Magnetic moments of K3MgCo2F9 (P4/mmm)

The starting structure is that of K3MgCu2F9 (P4/mmm), with Cu replaced by Co.

Method
VASP relaxed the atoms and the lattice in PBE+U, with PBE PAW potentials (F, Mg, K_sv, Co), a 520 eV cutoff, Gaussian smearing of 0.05 eV, U = 3.32 eV on Co d and 6×6×2 k-points along the computed cell's own vectors. r2SCAN was run once at that geometry, with no U, from the same starting spins. The spins are collinear and spin–orbit coupling is left out, so no moment has an orbital part. An atom's moment is the part within a sphere round it, so the atoms' moments needn't add up to the cell's. In a test, such moments on V to Ni lay typically 0.2 to 0.4 μB from measured ordered moments. In a test, a search of spin orders like the one below ended with antiparallel spins for three in four known antiferromagnets, and with parallel ones for seven in eight ferromagnets.

Computing times, on virtual CPUs of a shared Intel Xeon server
Method | k-points | Work | Runs | Total CPU time
PBE+U (VASP) | 6×6×2 | 1 cell of 15 atoms, relaxed | 6 | 56 min
r2SCAN (VASP) | 6×6×2 | 1 cell of 15 atoms, fixed geometry | 1 | 45 min
A total includes any relaxation, mostly from another method's geometry, and further runs for band edges, spin states, other properties or references, whose cells and meshes can differ.

The PBE+U formation energy is against the pure elements, each relaxed by the same method but with no U on Co. It includes the fitted corrections of Wang et al. (2021) that the Materials Project uses: −0.462 eV for each F and −1.638 eV for each Co. In a test on known compounds, such values lay typically 0.05 eV per atom from measured enthalpies, and over 0.18 in one case of ten. It doesn't show whether the crystal is stable against other compounds.

Structure
The crystal is tetragonal (P4/mmm). Its 15-atom cell in POSCAR format:
K3MgCo2F9
1.0
4.0614 0 0
0 4.0614 0
0 0 12.4912
F Mg K Co
9 1 3 2
Direct
0.5 0 0
0.5 0 0.3311
0.5 0 0.6689
0.5 0.5 0.8388
0.5 0.5 0.1612
0.5 0.5 0.5
0 0.5 0
0 0.5 0.3311
0 0.5 0.6689
0.5 0.5 0
0 0 0.8373
0 0 0.1627
0 0 0.5
0.5 0.5 0.3309
0.5 0.5 0.6691

Spin moments in μB, in the same order of atoms:
PBE+U: 0.00 0.06 −0.06 −0.02 0.02 0.00 0.00 0.06 −0.06 0.00 0.00 0.00 0.00 2.80 −2.80
r2SCAN: 0.00 0.07 −0.07 −0.02 0.02 0.00 0.00 0.07 −0.07 0.00 0.00 0.00 0.00 2.77 −2.77

Results
Property | Method and value
Net spin moment of the 15-atom cell | PBE+U gives 0.00 μB, r2SCAN gives 0.00 μB
Formation energy | PBE+U gives −2.950 eV/atom
Volume | PBE+U gives 13.74 Å³ per atom

In PBE+U the state given has antiparallel spins that cancel, and a gap at the computed k-points. Its spins started with sizes of 4 μB on Co. The crystal was first relaxed from a start with parallel spins, and one other pattern of signs was then tried at that geometry. That lay 8 meV per atom of Co below the first state, so it was relaxed in its turn and is the one given. The first had parallel spins, with a net moment of 6.00 μB for this cell. So small a difference leaves the true order open. The relaxation kept the symmetry of the atoms and their starting spins. Any distortions of under 0.02 Å were then averaged out.